Crystal record: InAlS2 (I212121)

This crystal was built from AuAlS2 (C2) by replacing Au by In.

PBEsol: plane-wave DFT (VASP), gave the structure
PET-OMAD-S: machine-learned potential, relaxed for itself

Computing times, on virtual CPUs of a shared Intel Xeon server
Method | k-points | One run
PBEsol (VASP) | 8×8×9 | 3.6 min on 4 CPUs
HSE06 (VASP) | 8×8×8 | 75 min on 16 CPUs
PET-OMAD-S | n/a | under 1 s on 1 CPU
One run is the wall time to compute the 8-atom cell from scratch, at fixed geometry with those k-points, plus any analysis of its bands, orbitals and charges, which differs between methods. HSE06 (VASP) takes its exact exchange from every second k-point along each axis.

An atom moved by 0.9 Å as the cell relaxed, so its bonds may not be those that it was built with. A machine-learned potential finds that this structure, once disturbed, distorts and gains at least 102 meV per atom. The formation energy's elemental references include the S8 molecule. The density of states is a broadened average over interpolated bands, and can be 20% or more from the value at the Fermi level itself.

The crystal is orthorhombic (I212121). Its primitive cell in JSON:
{"lattice_angstrom": [[4.591, -4.8315, -0.365], [4.591, 4.8315, -0.365], [-4.9397, 0.0, 4.9572]], "species": ["Al", "Al", "S", "S", "S", "S", "In", "In"], "fractional": [[0.548, 0.452, 0.0], [0.7799, 0.2201, 0.5], [0.834, 0.506, 0.92], [0.494, 0.166, 0.08], [0.664, 0.836, 0.3916], [0.164, 0.336, 0.6084], [0.164, 0.336, 0.2195], [0.664, 0.836, 0.7805]]}

Formation energy (eV/atom): PBEsol gives −0.667, PET-OMAD-S gives −0.663
Volume per atom (Å³): PBEsol gives 25.31, PET-OMAD-S gives 25.39
Density of states at E_F (states/eV per atom): PBEsol gives 0.09

It has no band gap in PBEsol, and the states at the Fermi level are mainly In p and S p. It has none in HSE06 either.

At 0 K, PET-OMAD-S finds it unstable, with imaginary vibration at the zone centre (down to 54i cm⁻¹).